Hexagonal Eu2Zn2GeSn from first principles

This crystal was derived from Sr2Zn2GeSn (P-6m2) by replacing Sr by Eu.

Method
The DFT code relaxed the cell in PBEsol, with the DFT code's soft PAW datasets, plane waves to 420 eV, Gaussian smearing of 0.1 eV. A copy was also relaxed with the hybrid HSE06.

Computing times, on virtual CPUs of a shared AMD EPYC server
Method | k-points | One run
PBEsol | 10×10×4 | 84 s on 1 CPU
r2SCAN | 10×10×4 | 97 s on 1 CPU
HSE12s | 8×8×3 | 64 s on 8 CPUs
HSE06 | 8×8×3 | 59 s on 8 CPUs
One run is the wall time to compute the 6-atom cell from scratch, at fixed geometry with those k-points, plus any analysis of its bands, orbitals and charges, which differs between methods.

A machine-learned potential finds that this structure, once disturbed, distorts and gains at least 8 meV per atom. PBEsol: Without U the 4f levels lie too near the Fermi level. HSE06: An open 4f shell can settle in one of several states, which need not be the lowest. HSE06 tends to make a metal's bands too wide and its moments too large, so a GGA is often nearer to measurement. Bulk Eu2Zn2GeSn was computed with parallel spins. At its relaxed geometry under PBEsol, the lower of two antiparallel starts ends within 15 meV per magnetic atom, so the true order is left open.

Structure
Hexagonal, P-6m2 (No. 187), with a = 4.478 Å, c = 7.839 Å
Zn 1c (1/3, 2/3, 0), 1f (2/3, 1/3, 1/2)
Ge 1e (2/3, 1/3, 0)
Eu 2g (0, 0, 0.240)
Sn 1d (1/3, 2/3, 1/2)

Stability
At 0 K, PBEsol finds it unstable, with imaginary vibration at the zone centre (down to 56i cm⁻¹), though r2SCAN in a DFT program finds no imaginary vibration at the zone centre.

Properties
Property | Method and value
Formation energy (eV/atom) | PBEsol gives −0.593, HSE06 gives −0.575
Spin moment per atom (μB) | PBEsol gives 2.33, HSE06 gives 2.34
Volume per atom (Å³) | PBEsol gives 22.68, HSE06 gives 25.81
Bulk modulus (GPa) | PBEsol gives 51, HSE06 gives 43

It has no band gap in PBEsol, and the states at the Fermi level are mainly Eu f. It has none in HSE12s or HSE06 either.